Relaxed structures from a DFT study of P on Ca's site in CaF2 (Fm-3m)

They can include metastable forms and reference structures, such as a clean host or a free molecule. Learned potentials proposed many of the starting structures, and made any amorphous part.

A periodic cell (Ca19F40P, charge -5), relaxed in HSE06:
60
Lattice="-2.7192 5.4383 8.1575 8.1575 5.4383 2.7192 -8.1575 5.4383 -2.7192" pbc="T T T"
F -6.495 6.968 -1.183
Ca -2.65 2.482 0.048
Ca -5.356 5.441 -0.042
Ca -2.641 8.407 0.051
F -1.272 4.126 1.149
F -1.274 6.753 1.147
F -4.047 4.091 1.254
F -4.045 6.794 1.256
F -4.343 9.556 1.331
F 1.281 4.076 1.419
F 3.874 4.108 1.397
F -6.696 6.768 1.429
F 1.28 6.799 1.418
F 3.866 6.767 1.394
F 1.656 9.347 1.54
F -2.28 8.632 2.325
Ca -2.601 5.437 2.543
Ca -0.087 2.565 2.609
Ca -0.079 8.301 2.626
Ca -2.715 10.882 2.571
Ca 2.579 5.436 2.735
Ca -5.319 8.123 2.745
P 6.959 5.461 2.967
F -3.911 6.721 3.889
F -9.302 9.332 3.866
F -1.28 4.131 3.963
F -1.286 6.74 3.963
F 3.808 6.763 4.047
F 1.272 4.02 4.11
F 1.268 6.854 4.109
F -6.678 9.546 4.085
F -4.033 9.552 4.064
F -4.039 12.201 4.065
F 1.463 9.543 4.15
F -1.17 9.552 4.306
F -1.174 12.182 4.289
F 5.854 7.705 5.057
Ca -2.671 8.124 5.339
Ca -2.665 13.623 5.327
Ca 0.007 5.436 5.431
Ca 2.841 8.192 5.464
Ca -5.252 10.874 5.49
Ca 0.165 10.874 5.544
F -4.733 7.54 6.045
F -1.138 6.984 6.584
F 4.244 9.594 6.606
F -3.749 9.621 6.713
F -3.746 12.127 6.704
F 1.482 6.767 6.804
F -6.608 9.546 6.78
F 1.514 9.513 6.843
F -6.598 12.214 6.78
F 1.51 12.238 6.839
F -1.124 9.56 6.929
F -1.126 12.197 6.92
Ca -2.572 10.878 8.121
Ca 0.101 8.098 8.164
Ca 0.096 13.656 8.164
Ca 2.825 10.882 8.418
F 3.455 8.797 8.784

A periodic cell (Ca19F40P, charge +3), relaxed in DD-RSH-CAM:
60
Lattice="-2.7192 5.4383 8.1575 8.1575 5.4383 2.7192 -8.1575 5.4383 -2.7192" pbc="T T T"
F -7.35 5.889 -1.95
F -4.281 4.047 -1.279
F -4.374 6.799 -1.325
Ca -2.891 7.957 -0.047
Ca -2.769 2.828 0.14
Ca -5.337 5.428 0.168
F 0.823 9.12 0.776
F -6.798 6.839 1.13
F -1.086 10.137 1.11
F 1.421 3.872 1.333
F -1.32 7.054 1.278
F -3.921 9.472 1.303
F -1.339 4.346 1.443
F 1.514 6.692 1.393
F -4.072 4.098 1.512
F -4.076 6.762 1.48
Ca 2.801 5.351 2.712
Ca -5.436 8.219 2.704
Ca -2.76 10.995 2.687
Ca -0.095 2.881 2.802
Ca 0.047 7.973 2.788
Ca -2.734 5.446 2.868
F -1.344 9.506 3.834
F 1.369 9.488 3.855
F -1.348 6.77 4.007
F 4.01 6.788 4.01
F -4.131 9.568 4.031
F -4.097 12.217 4.025
F 1.416 4.129 4.096
F 1.382 6.778 4.102
F -6.951 9.472 4.105
F -1.368 12.208 4.121
F -1.371 4.068 4.293
F -4.075 6.839 4.277
F 6.611 7.16 4.297
F -9.784 10.139 4.302
Ca -2.62 8.319 5.325
Ca 0.02 10.884 5.259
Ca -2.761 13.412 5.341
Ca 0.045 5.556 5.44
Ca 2.721 8.099 5.423
Ca -5.516 10.789 5.415
F -1.169 7.16 6.55
F 1.358 9.537 6.616
F 1.361 12.2 6.647
F -1.376 9.785 6.684
F -4.229 12.131 6.735
F 1.432 6.787 6.837
F -4.136 9.311 6.794
F -1.396 12.493 6.85
F 4.073 9.488 6.992
F -3.525 5.884 7.358
F -3.531 14.553 7.358
Ca 0.054 8.266 7.987
Ca 2.622 10.867 7.959
Ca -2.717 10.932 8.142
P -2.716 15.696 8.144
Ca 0.176 13.396 8.175
F 1.568 9.485 9.406
F 1.659 12.237 9.452

A periodic cell (Ca19F40P, charge +2, net moment 1 μB), relaxed in DD-RSH-CAM:
60
Lattice="-2.7192 5.4383 8.1575 8.1575 5.4383 2.7192 -8.1575 5.4383 -2.7192" pbc="T T T"
P -8.087 5.601 -2.417
F -4.269 4.039 -1.334
F -4.266 6.8 -1.327
Ca -2.819 2.81 0.015
Ca -0.011 5.422 0.005
Ca -2.746 8.113 -0.021
Ca -5.351 5.451 0.14
F 1.105 1.296 0.645
F -6.797 6.846 1.183
F -4.071 4.084 1.349
F -1.335 6.62 1.328
F 1.466 6.913 1.337
F -4.183 9.494 1.325
F 1.318 4.014 1.396
F -1.417 3.879 1.464
F -4.077 6.773 1.474
F -1.624 9.208 1.546
F 0.819 10.155 1.486
Ca 2.747 5.409 2.706
Ca -0.079 8.103 2.724
Ca -5.44 8.165 2.715
Ca -2.782 10.735 2.737
Ca -2.717 5.425 2.782
Ca -0.048 2.885 2.925
F -1.361 6.77 3.963
F 1.42 6.803 4.032
F 4.237 6.774 4.031
F 1.385 9.5 3.968
F -4.099 12.134 4.032
F -1.402 12.248 3.985
F 1.35 4.14 4.124
F 7.239 6.341 4.138
F -6.952 9.488 4.086
F -4.145 9.468 4.085
F -1.348 9.534 4.111
F -4.052 6.759 4.306
F -1.367 4.092 4.359
F -9.81 10.364 4.681
Ca 0.001 10.896 5.334
Ca 0.071 5.59 5.415
Ca 2.739 8.108 5.387
Ca -2.638 8.227 5.388
Ca -5.501 10.834 5.428
Ca -2.869 13.472 5.363
F -0.984 7.248 6.407
F 4.091 9.442 6.693
F 1.39 9.515 6.672
F 1.4 12.168 6.686
F 1.479 6.789 6.824
F -4.129 9.322 6.812
F -1.348 9.773 6.806
F -4.142 12.062 6.779
F -1.349 12.517 6.754
F -3.357 6.522 7.331
Ca 0.078 8.288 8.025
Ca 2.74 10.705 8.065
Ca 0.195 13.402 8.111
F 3.95 9.307 9.355
F 1.644 12.23 9.437
F 1.31 9.553 9.457

A periodic cell (Ca19F40P, charge +1), relaxed in DD-RSH-CAM:
60
Lattice="-2.7192 5.4383 8.1575 8.1575 5.4383 2.7192 -8.1575 5.4383 -2.7192" pbc="T T T"
F -4.102 4.118 -1.34
F -4.101 6.759 -1.34
F -6.736 6.954 -1.204
Ca -2.859 2.858 0.01
Ca -5.559 5.44 -0.007
Ca -2.86 8.02 0.01
F -1.326 9.789 1.068
F -1.382 4.008 1.342
F 1.376 4.139 1.338
F 1.376 6.739 1.338
F -1.381 6.869 1.342
F -4.119 4.1 1.429
F -6.831 6.817 1.437
F -4.118 6.777 1.429
F -4.008 9.495 1.376
F 1.422 9.36 1.516
Ca 2.754 5.438 2.707
P 7.563 5.439 2.704
Ca 0.105 2.804 2.757
Ca -2.73 5.439 2.762
Ca 0.104 8.073 2.758
Ca -5.468 8.16 2.767
Ca -2.844 10.877 2.795
F 6.83 6.526 3.786
F -9.431 9.368 3.908
F -1.376 9.508 3.911
F -1.375 12.246 3.911
F -1.351 4.089 4.01
F -1.352 6.788 4.01
F 1.418 4.099 4.091
F 1.419 6.779 4.09
F 4.149 6.821 4.095
F -6.771 9.522 4.107
F -4.081 9.522 4.094
F -4.081 12.232 4.094
F -4.109 6.802 4.218
F 1.327 9.498 4.156
Ca -2.63 8.198 5.37
Ca -5.469 10.877 5.449
Ca -0.027 10.877 5.407
Ca -2.631 13.556 5.369
Ca -0.024 5.439 5.485
Ca 2.689 8.156 5.487
F -1.273 6.948 6.627
F -1.402 9.569 6.733
F -1.403 12.185 6.733
F 1.386 6.794 6.827
F -4.109 9.426 6.788
F 1.303 9.515 6.804
F 1.303 12.239 6.804
F -4.108 12.329 6.789
F 4.048 9.514 6.937
F -4.031 6.527 7.053
Ca -0.074 8.108 8.144
Ca -2.717 10.876 8.132
Ca 2.565 10.877 8.065
Ca -0.074 13.647 8.143
F 1.426 9.495 9.521
F 1.426 12.26 9.522
F 4.126 9.789 9.773

A periodic cell (Ca19F40P, net moment 1 μB), relaxed in DD-RSH-CAM:
60
Lattice="-2.7192 5.4383 8.1575 8.1575 5.4383 2.7192 -8.1575 5.4383 -2.7192" pbc="T T T"
F -4.237 4.057 -1.376
F -6.578 7.001 -1.142
Ca -2.651 2.627 0.031
Ca -0.014 5.44 0.004
Ca -2.712 8.155 -0.029
Ca -5.359 5.529 0.066
F 1.094 9.805 1.188
F -4.054 4.073 1.316
F -1.355 6.721 1.325
F -4.134 9.512 1.34
F -1.345 4.052 1.414
F 1.336 4.194 1.36
F 4.09 6.741 1.373
F -4.049 6.809 1.363
F 1.363 6.978 1.367
F -6.795 6.776 1.453
F -1.525 9.307 1.542
Ca 0.007 2.699 2.741
Ca -2.712 5.399 2.705
Ca 2.722 5.413 2.712
Ca -5.428 8.147 2.709
Ca -2.723 10.831 2.702
Ca -0.113 8.096 2.779
F 1.365 9.505 3.917
F -1.382 6.731 4.015
F -4.07 6.761 4.023
F -4.091 12.179 4.032
F 1.355 4.084 4.079
F 1.346 6.796 4.054
F 4.05 6.779 4.061
F -6.931 9.468 4.059
F -4.136 9.482 4.092
F -1.361 12.174 4.11
F -1.355 4.037 4.249
F 6.737 6.832 4.219
F -1.371 9.476 4.161
F -9.724 9.773 4.327
Ca -2.805 13.478 5.341
Ca 0.059 5.503 5.381
Ca 2.722 8.147 5.383
Ca -5.459 10.838 5.44
Ca -0.004 10.846 5.435
Ca -2.748 8.131 5.463
F -1.152 6.983 6.588
F -4.155 6.832 6.671
F 1.366 9.483 6.723
F 4.096 9.465 6.689
F 1.436 6.757 6.779
F -4.134 9.492 6.834
F -1.38 9.62 6.835
F -4.04 12.13 6.76
F -6.714 12.205 6.784
F 1.396 12.178 6.818
F -1.325 12.391 6.79
Ca 0.009 8.177 8.148
Ca 2.77 10.817 8.138
Ca 0.143 13.444 8.162
P -2.431 16.049 8.165
F 3.954 9.286 9.297
F 1.325 9.513 9.495

A periodic cell (Ca19F40P, charge -1), relaxed in DD-RSH-CAM:
60
Lattice="-2.7192 5.4383 8.1575 8.1575 5.4383 2.7192 -8.1575 5.4383 -2.7192" pbc="T T T"
F -6.626 6.978 -1.163
Ca -2.791 2.766 -0.008
Ca -5.485 5.441 -0.02
Ca -2.779 8.124 -0.007
F -1.392 4.078 1.318
F -1.389 6.789 1.317
F -4.105 4.086 1.359
F 1.334 4.131 1.364
F 4.035 4.052 1.352
F 1.337 6.748 1.362
F -6.814 6.798 1.449
F -4.103 6.797 1.365
F 4.042 6.829 1.351
F -1.384 9.433 1.442
F -4.114 9.494 1.389
F 1.534 9.339 1.557
Ca 0.052 2.736 2.72
Ca -2.724 5.44 2.697
Ca 2.732 5.439 2.714
P 6.952 5.451 2.708
Ca 0.05 8.144 2.719
Ca -5.454 8.153 2.744
Ca -2.765 10.871 2.741
F -9.328 9.344 3.874
F -1.371 4.085 3.986
F -1.372 6.795 3.987
F 1.365 4.082 4.088
F -4.097 6.789 4.085
F 1.368 6.795 4.088
F 4.052 6.826 4.108
F 6.788 6.869 4.126
F -6.719 9.528 4.094
F -4.044 9.511 4.081
F -1.35 9.527 4.084
F -4.044 12.24 4.078
F -1.351 12.229 4.066
F 1.343 9.52 4.168
Ca -2.652 8.157 5.429
Ca -5.406 10.878 5.446
Ca -2.656 13.599 5.425
Ca -0.016 5.439 5.454
Ca 2.704 8.164 5.461
Ca -0.015 10.878 5.462
F -1.171 6.971 6.596
F -4.087 6.851 6.741
F 1.438 6.788 6.813
F -6.741 9.543 6.789
F -4.065 9.504 6.788
F 1.343 9.513 6.824
F 4.06 9.528 6.786
F -1.372 9.56 6.807
F -6.739 12.216 6.793
F -4.063 12.241 6.788
F -1.372 12.194 6.801
F 1.344 12.239 6.825
Ca 2.634 10.872 8.137
Ca -0.046 8.112 8.159
Ca -2.724 10.877 8.154
Ca -0.048 13.642 8.157
F 4.056 9.452 9.425

A periodic cell (Ca19F40P, charge -2, net moment 1 μB), relaxed in DD-RSH-CAM:
60
Lattice="-2.7192 5.4383 8.1575 8.1575 5.4383 2.7192 -8.1575 5.4383 -2.7192" pbc="T T T"
F -6.526 7.173 -0.994
Ca -5.46 5.479 -0.068
Ca -2.744 2.747 -0.035
Ca -2.702 8.239 -0.036
F -4.117 4.132 1.284
F -1.412 4.164 1.263
F 1.285 4.197 1.323
F -1.391 6.805 1.311
F 1.28 6.812 1.335
F -4.105 6.854 1.285
F -4.186 9.583 1.323
F 3.984 4.153 1.372
F 3.97 6.837 1.362
F -6.84 6.797 1.479
F -1.563 9.4 1.508
F 1.527 9.355 1.575
Ca -2.743 5.497 2.64
Ca -0.066 2.752 2.697
Ca 2.637 5.493 2.685
Ca -5.467 8.192 2.673
Ca -0.039 8.228 2.682
Ca -2.724 10.92 2.664
F -9.225 9.143 3.687
F -1.416 4.168 3.922
F 1.293 4.101 4.044
F -4.09 6.836 3.959
F 1.295 6.823 4.042
F 3.962 6.842 4.041
F -6.679 9.6 4.019
F -4.059 9.565 4.021
F -4.114 12.282 4.025
F -1.371 6.865 4.063
F -1.369 9.589 4.12
F -1.387 12.27 4.129
F 6.56 7.034 4.246
F 1.32 9.558 4.151
F -8.686 11.14 5.165
Ca -0.004 5.416 5.407
Ca -2.768 8.209 5.378
Ca 2.686 8.218 5.386
Ca -5.434 10.931 5.393
Ca -2.763 13.632 5.386
Ca -0.025 10.908 5.47
F -4.316 7.018 6.576
F 1.331 6.925 6.695
F -6.727 9.571 6.744
F -4.054 9.603 6.729
F 4.058 9.575 6.662
F -6.672 12.296 6.741
F -1.331 9.417 6.784
F 1.353 9.583 6.833
F -1.363 12.112 6.837
F -4.034 12.235 6.754
F 1.356 12.306 6.836
P -2.142 6.089 7.469
Ca -2.745 10.896 8.124
Ca 2.699 10.923 8.14
Ca 0.025 8.197 8.225
Ca -0.033 13.669 8.154
F 3.857 9.371 9.26

A periodic cell (Ca19F40P, charge -3), relaxed in DD-RSH-CAM:
60
Lattice="-2.7192 5.4383 8.1575 8.1575 5.4383 2.7192 -8.1575 5.4383 -2.7192" pbc="T T T"
F -6.575 6.996 -1.126
Ca -2.675 8.271 -0.096
Ca -5.406 5.449 -0.018
Ca -2.719 2.636 0.084
F -1.312 4.227 1.211
F -4.081 4.105 1.276
F -4.028 6.828 1.312
F -1.314 6.862 1.281
F 1.285 4.103 1.398
F 3.872 4.077 1.386
F 1.355 6.761 1.393
F 4.018 6.807 1.359
F -4.135 9.505 1.375
F -6.728 6.759 1.466
F 1.601 9.34 1.562
F -1.445 9.412 1.567
Ca -2.653 5.463 2.606
Ca -2.719 10.979 2.618
Ca -0.029 2.704 2.718
Ca 2.678 5.423 2.727
P 6.934 5.484 2.738
Ca -5.382 8.142 2.734
Ca 0.053 8.174 2.731
F -9.291 9.292 3.852
F -1.296 4.151 4.001
F -4.014 6.827 4.018
F -1.36 6.798 3.975
F -3.985 9.536 4.042
F 1.36 4.04 4.103
F 1.283 6.788 4.109
F 3.835 6.78 4.07
F -6.672 9.52 4.094
F -4.024 12.207 4.071
F -1.266 9.509 4.162
F 1.41 9.512 4.172
F -1.212 12.163 4.245
F 5.974 7.677 4.968
Ca -2.64 8.153 5.414
Ca -2.668 13.586 5.357
Ca 0.017 5.426 5.457
Ca 2.783 8.185 5.491
Ca -5.321 10.872 5.464
Ca 0.076 10.851 5.515
F -4.156 6.936 6.628
F -1.129 6.962 6.592
F 4.188 9.629 6.605
F -3.973 9.49 6.744
F 1.473 6.765 6.818
F -6.666 9.513 6.773
F 1.399 9.5 6.835
F -3.883 12.088 6.79
F -6.685 12.189 6.789
F -1.286 9.532 6.856
F -1.234 12.173 6.883
F 1.45 12.22 6.853
Ca -2.639 10.876 8.145
Ca 0.016 8.095 8.172
Ca 0.033 13.623 8.166
Ca 2.736 10.796 8.258
F 3.41 8.73 8.695

A periodic cell (Ca19F40P, charge -4, net moment 1 μB), relaxed in DD-RSH-CAM:
60
Lattice="-2.7192 5.4383 8.1575 8.1575 5.4383 2.7192 -8.1575 5.4383 -2.7192" pbc="T T T"
F -6.415 7.053 -1.142
Ca -5.388 5.439 -0.043
Ca -2.644 2.522 0.072
Ca -2.645 8.356 0.07
P -0.931 10.889 0.871
F -4.058 4.092 1.237
F -1.271 4.116 1.154
F -4.056 6.788 1.236
F -1.271 6.763 1.153
F 1.32 4.104 1.33
F 1.318 6.778 1.334
F 4.002 6.762 1.333
F -4.307 9.579 1.255
F -6.728 6.771 1.432
F 1.736 9.27 1.57
F -2.362 8.6 2.346
Ca -0.097 2.552 2.62
Ca -2.631 5.439 2.554
Ca -0.095 8.327 2.621
Ca 2.586 5.438 2.654
Ca -5.347 8.156 2.656
Ca -2.785 10.875 2.777
F -4.013 6.743 3.894
F -9.329 9.354 3.872
F -1.323 4.137 3.967
F -1.322 6.746 3.968
F 3.85 6.738 3.971
F 1.278 4.038 4.056
F 1.279 6.835 4.057
F -6.709 9.536 4.051
F -4.099 9.532 4.075
F 1.426 9.539 4.149
F -4.1 12.218 4.076
F -1.232 9.572 4.282
F -1.229 12.184 4.285
F 5.789 7.719 5.072
Ca -2.654 8.133 5.316
Ca -2.654 13.622 5.31
Ca 0.006 5.437 5.397
Ca 2.813 8.158 5.375
Ca -5.324 10.876 5.467
Ca 0.123 10.877 5.502
F -4.306 7.109 6.391
F -1.172 6.958 6.592
F 4.142 9.571 6.616
F -6.587 9.502 6.749
F -3.855 9.585 6.678
F -3.855 12.174 6.677
F -6.585 12.25 6.747
F 1.448 6.781 6.769
F 1.48 9.501 6.81
F 1.481 12.253 6.811
F -1.186 9.555 6.865
F -1.184 12.194 6.87
Ca 0.068 8.135 8.135
Ca -2.625 10.877 8.072
Ca 0.068 13.619 8.135
Ca 2.781 10.877 8.162
F 3.859 9.213 9.117
F 1.286 9.552 9.491

A periodic cell (Ca19F40P, charge -5), relaxed in DD-RSH-CAM:
60
Lattice="-2.7192 5.4383 8.1575 8.1575 5.4383 2.7192 -8.1575 5.4383 -2.7192" pbc="T T T"
F -6.449 7.018 -1.129
Ca -2.667 2.503 0.047
Ca -5.356 5.44 -0.029
Ca -2.659 8.387 0.051
F -1.292 4.133 1.14
F -1.293 6.748 1.139
F -4.053 4.092 1.257
F -4.05 6.792 1.259
F -4.35 9.551 1.33
F 1.264 4.097 1.43
F 3.868 4.109 1.398
F 1.263 6.78 1.429
F 3.86 6.767 1.396
F -6.695 6.761 1.454
F 1.702 9.297 1.591
F -2.272 8.645 2.317
Ca -2.608 5.436 2.544
Ca -0.089 2.589 2.621
Ca -0.078 8.28 2.64
Ca -2.748 10.883 2.576
Ca 2.575 5.436 2.731
Ca -5.328 8.121 2.745
P 6.966 5.457 2.975
F -9.251 9.29 3.815
F -1.287 4.137 3.949
F -3.912 6.733 3.879
F -1.292 6.734 3.948
F 3.801 6.767 4.045
F 1.275 4.029 4.111
F 1.271 6.845 4.11
F -6.667 9.544 4.087
F -4.039 9.549 4.056
F -4.045 12.203 4.057
F 1.464 9.55 4.175
F -1.164 9.536 4.319
F -1.169 12.195 4.301
F 5.861 7.692 5.048
Ca -2.681 8.127 5.325
Ca -2.675 13.619 5.313
Ca 0.013 5.436 5.416
Ca 2.832 8.195 5.464
Ca -5.252 10.874 5.484
Ca 0.152 10.874 5.549
F -4.734 7.53 6.049
F -1.087 7.027 6.533
F 4.243 9.582 6.598
F -3.735 9.632 6.684
F -3.732 12.118 6.676
F 1.492 6.769 6.806
F -6.603 9.55 6.774
F 1.507 9.513 6.848
F -6.594 12.211 6.775
F 1.503 12.238 6.843
F -1.116 12.177 6.946
F -1.113 9.58 6.955
Ca -2.585 10.878 8.12
Ca 0.103 8.107 8.161
Ca 0.099 13.647 8.16
Ca 2.795 10.882 8.406
F 3.451 8.805 8.787

A periodic cell (Ca19F40P, charge +1), relaxed in HSE06:
60
Lattice="-2.7192 5.4383 8.1575 8.1575 5.4383 2.7192 -8.1575 5.4383 -2.7192" pbc="T T T"
F -6.862 6.558 -1.589
F -4.146 4.057 -1.362
F -4.146 6.819 -1.362
Ca -2.648 2.667 0.015
Ca 0.004 5.438 0.02
Ca -2.648 8.209 0.015
Ca -5.293 5.438 0.093
F 1.295 9.757 1.13
F -6.771 6.802 1.229
F -4.096 9.52 1.336
F 1.386 3.992 1.368
F -4.022 4.074 1.358
F -1.32 4.12 1.416
F -4.022 6.802 1.358
F -1.32 6.756 1.416
F 1.386 6.884 1.368
F -1.409 9.406 1.489
Ca 2.751 5.438 2.708
Ca -5.409 8.157 2.678
Ca -2.694 10.876 2.674
Ca -0.079 2.746 2.773
Ca -2.691 5.438 2.751
Ca -0.079 8.13 2.773
F 1.386 9.512 3.948
F -4.049 6.813 4.019
F 1.367 4.08 4.06
F 1.367 6.796 4.06
F 4.062 6.794 4.055
F -6.869 9.497 4.063
F -4.134 9.534 4.069
F -1.368 9.527 4.134
F -4.134 12.218 4.069
F -1.368 12.226 4.134
F -1.347 4.068 4.235
F -1.346 6.807 4.234
F 6.749 6.907 4.208
F -9.573 9.756 4.336
Ca 0.114 5.438 5.361
Ca -2.814 8.23 5.41
Ca 2.749 8.157 5.397
Ca -5.47 10.876 5.449
Ca 0.014 10.876 5.399
Ca -2.814 13.522 5.41
P -10.344 10.876 5.451
F -4.107 6.915 6.684
F 1.397 9.536 6.732
F 4.108 9.501 6.739
F 1.398 12.216 6.732
F 1.288 6.817 6.782
F -1.342 9.45 6.81
F -4.098 9.566 6.822
F -4.098 12.186 6.822
F -1.342 12.302 6.809
F -1.415 6.558 7.054
Ca 0.13 8.286 8.149
Ca 0.13 13.466 8.149
Ca 2.831 10.876 8.17
F 4.051 9.399 9.403
F 1.389 9.549 9.499
F 1.389 12.203 9.499

A periodic cell (Ca19F40P, charge +2, atomic moments summing to 0.7 μB), relaxed in r2SCAN:
60
Lattice="-2.7192 5.4383 8.1575 8.1575 5.4383 2.7192 -8.1575 5.4383 -2.7192" pbc="T T T"
P -8.1 5.573 -2.44
F -4.252 4.038 -1.336
F -4.265 6.796 -1.334
Ca -2.789 2.778 0.02
Ca -0.014 5.433 0.007
Ca -2.744 8.119 -0.017
Ca -5.359 5.431 0.129
F 1.116 1.295 0.668
F -6.799 6.831 1.188
F -1.353 6.649 1.331
F 1.446 6.899 1.337
F -4.167 9.481 1.333
F -1.39 3.91 1.441
F 1.338 4.004 1.385
F -4.055 4.072 1.355
F -4.077 6.772 1.46
F -1.567 9.277 1.478
F 0.86 10.084 1.495
Ca 2.758 5.41 2.705
Ca -0.073 8.108 2.715
Ca -5.451 8.156 2.723
Ca -2.781 10.748 2.732
Ca -2.721 5.418 2.778
Ca -0.041 2.86 2.903
F -1.37 6.773 3.972
F 1.412 6.8 4.025
F 4.226 6.768 4.04
F 1.382 9.487 3.985
F -4.104 12.139 4.043
F -1.414 12.248 3.99
F 1.356 4.132 4.113
F 7.183 6.376 4.146
F -6.957 9.488 4.078
F -4.145 9.471 4.091
F -1.347 9.53 4.092
F -1.368 4.085 4.346
F -4.065 6.774 4.276
F -9.78 10.301 4.629
Ca 0 10.906 5.342
Ca 0.06 5.571 5.42
Ca 2.741 8.108 5.386
Ca -2.647 8.22 5.397
Ca -5.509 10.83 5.434
Ca -2.859 13.491 5.378
F -1.006 7.221 6.428
F 4.084 9.446 6.72
F 1.394 9.527 6.676
F 1.389 12.172 6.714
F 1.471 6.794 6.823
F -4.129 9.35 6.811
F -1.354 9.755 6.799
F -4.153 12.099 6.781
F -1.36 12.482 6.762
F -3.41 6.541 7.277
Ca 0.076 8.281 8.03
Ca 2.749 10.733 8.086
Ca 0.162 13.434 8.12
F 4.022 9.383 9.427
F 1.344 9.536 9.465
F 1.61 12.223 9.457

A periodic cell (Ca19F40P, charge +1), relaxed in DD-RSH-CAM:
60
Lattice="-2.7192 5.4383 8.1575 8.1575 5.4383 2.7192 -8.1575 5.4383 -2.7192" pbc="T T T"
F -6.844 6.527 -1.613
F -4.146 4.057 -1.366
F -4.146 6.818 -1.366
Ca -2.648 2.668 0.014
Ca -0.002 5.438 0.023
Ca -2.649 8.208 0.014
Ca -5.282 5.438 0.098
F 1.312 9.786 1.107
F -6.769 6.802 1.22
F -4.105 9.521 1.332
F 1.388 3.987 1.369
F -4.022 4.075 1.353
F -1.317 4.129 1.423
F -1.317 6.747 1.423
F -4.022 6.801 1.353
F 1.387 6.888 1.369
F -1.442 9.368 1.529
Ca -2.695 5.438 2.748
Ca 2.753 5.438 2.708
Ca -5.406 8.157 2.672
Ca -2.698 10.876 2.672
Ca -0.09 2.759 2.789
Ca -0.09 8.117 2.789
F 1.389 9.512 3.94
F -4.047 6.815 4.004
F 1.363 4.083 4.063
F 1.363 6.793 4.063
F 4.052 6.793 4.051
F -6.868 9.495 4.062
F -4.138 9.536 4.066
F -1.367 9.528 4.146
F -4.138 12.216 4.066
F -1.367 12.224 4.146
F -1.346 4.07 4.247
F -1.346 6.805 4.247
F 6.716 6.946 4.248
F -9.549 9.787 4.371
Ca 0.125 5.438 5.359
Ca -2.826 8.243 5.398
Ca 2.751 8.157 5.391
Ca -5.469 10.876 5.45
Ca 0.014 10.876 5.397
Ca -2.826 13.508 5.397
P -10.285 10.876 5.455
F -4.138 6.953 6.644
F 1.399 9.536 6.727
F 4.111 9.499 6.723
F 1.399 12.216 6.727
F 1.289 6.819 6.781
F -1.338 9.446 6.815
F -4.096 9.574 6.821
F -4.096 12.178 6.821
F -1.339 12.307 6.815
F -1.392 6.528 7.089
Ca 0.143 8.298 8.149
Ca 0.143 13.454 8.149
Ca 2.835 10.876 8.165
F 4.02 9.361 9.363
F 1.383 9.554 9.498
F 1.383 12.198 9.498

A periodic cell (Ca19F40P, charge +2, atomic moments summing to 0.7 μB), relaxed in r2SCAN:
60
Lattice="-2.7192 5.4383 8.1575 8.1575 5.4383 2.7192 -8.1575 5.4383 -2.7192" pbc="T T T"
F -7.085 6.297 -2.044
F -4.218 4.061 -1.282
F -4.27 6.82 -1.305
Ca -0.02 5.453 0.021
Ca -5.362 5.449 0.122
Ca -2.787 8.085 0.096
Ca -2.743 2.766 0.154
F 0.966 9.405 0.935
F -6.807 6.847 1.175
F -1.37 6.748 1.34
F -4.169 9.485 1.332
F 1.405 3.899 1.364
F -1.369 4.152 1.444
F 1.446 6.761 1.359
F -4.08 4.097 1.468
F -4.1 6.776 1.494
F -1.57 9.37 1.516
Ca 2.746 5.389 2.705
Ca -0.085 8.119 2.716
Ca -5.481 8.211 2.723
Ca -2.745 10.87 2.686
Ca -0.109 2.801 2.784
Ca -2.732 5.44 2.829
F 1.356 9.527 3.904
F -1.387 6.794 3.995
F 1.377 6.838 4.023
F 4.032 6.785 4.043
F -4.091 12.202 4.048
F 1.324 4.129 4.078
F -6.952 9.506 4.098
F -4.143 9.535 4.082
F -1.342 9.556 4.092
F -1.378 12.234 4.088
F 6.728 6.899 4.164
F -1.387 4.079 4.289
F -4.088 6.837 4.265
F -9.633 10.244 4.295
Ca -0.003 10.914 5.346
Ca 0.08 5.588 5.372
Ca 2.709 8.124 5.413
Ca -2.639 8.277 5.392
Ca -2.779 13.444 5.367
Ca -5.493 10.834 5.459
F -1.015 7.234 6.459
F 1.371 9.551 6.676
F 1.352 12.22 6.722
F 1.473 6.791 6.835
F -4.125 9.348 6.833
F -1.357 9.767 6.812
F -4.179 12.205 6.785
F -1.37 12.487 6.822
F 4.059 9.483 6.944
F -3.354 6.248 7.087
F -3.541 14.8 7.259
Ca 2.664 10.874 8.027
Ca 0.085 8.246 8.058
P -2.611 16.03 8.094
Ca 0.124 13.473 8.197
F 1.562 9.518 9.463
F 1.607 12.246 9.495

A periodic cell (Ca19F40P, charge +2, atomic moments summing to 0.7 μB), relaxed in r2SCAN:
60
Lattice="-2.7192 5.4383 8.1575 8.1575 5.4383 2.7192 -8.1575 5.4383 -2.7192" pbc="T T T"
F -4.027 4.08 -1.304
F -4.313 6.79 -1.305
Ca -0.004 5.419 0.01
Ca -2.781 2.794 0.064
Ca -5.428 5.33 0.072
Ca -2.823 8.037 0.102
F 0.812 1.063 0.632
F -6.798 6.828 1.194
F -1.385 6.618 1.322
F 1.431 6.679 1.323
F 1.398 3.909 1.385
F -4.059 4.069 1.442
F 1.462 9.415 1.425
F -4.159 9.465 1.351
F -1.367 3.908 1.458
F -4.127 6.738 1.488
F -1.538 9.23 1.526
Ca 2.78 5.412 2.713
Ca 0.033 8.133 2.685
Ca -2.778 10.752 2.705
Ca -2.724 5.44 2.812
Ca -5.477 8.164 2.753
Ca 0.024 2.88 2.88
F 6.655 6.256 3.526
F -1.381 12.266 3.865
F -1.348 6.807 3.973
F 1.437 6.817 4.041
F 1.376 4.148 4.125
F 4.146 6.795 4.09
F -6.977 9.53 4.114
F -4.144 9.503 4.095
F 1.364 9.511 4.112
F -1.321 9.592 4.08
F -4.049 12.165 4.067
F -1.345 4.097 4.302
F -4.081 6.824 4.25
F -9.954 10.233 4.351
Ca -2.754 13.476 5.332
Ca 0.08 5.594 5.419
Ca 2.736 8.133 5.446
Ca -2.587 8.278 5.358
Ca 0.01 10.934 5.369
Ca -5.471 10.863 5.464
F -0.985 7.225 6.462
F 1.379 9.559 6.736
F -1.348 12.5 6.75
F 1.499 6.81 6.849
F -4.054 9.396 6.832
F -1.334 9.761 6.803
F 1.341 12.243 6.766
F -4.147 12.306 6.782
F -3.364 6.557 6.907
F 4.078 9.492 6.931
Ca 0.083 8.251 8.07
Ca 2.643 10.865 8.06
Ca 0.054 13.561 8.252
F 1.46 9.504 9.488
F 1.557 12.245 9.515
F 4.054 9.872 9.901
P 5.185 10.91 10.755
